Relaxed structures: CdSe

In CdSe, every Se atom was replaced by S or Te. Each began in the structure of CdSe, and the atoms and the lattice relaxed within its symmetry.

CdTe (P63mc), relaxed in PBE (GPAW):
{"group": "P6_3mc", "cell": {"a": 4.658, "c": 7.64}, "sites": [["Cd", "2b", "1/3", "2/3", 0.0007], ["Te", "2b", "1/3", "2/3", 0.3752]]}

CdS (P63mc), held on the lattice of CdSe, relaxed in PBE (GPAW):
{"group": "P6_3mc", "cell": {"a": 4.374, "c": 7.142}, "sites": [["Cd", "2b", "1/3", "2/3", 0.9996], ["S", "2b", "1/3", "2/3", 0.3762]]}

CdS (P63mc), held on the lattice of CdSe, relaxed in PBE+D3(BJ) (CP2K):
{"group": "P6_3mc", "cell": {"a": 4.336, "c": 7.092}, "sites": [["Cd", "2b", "1/3", "2/3", 0], ["S", "2b", "1/3", "2/3", 0.3759]]}
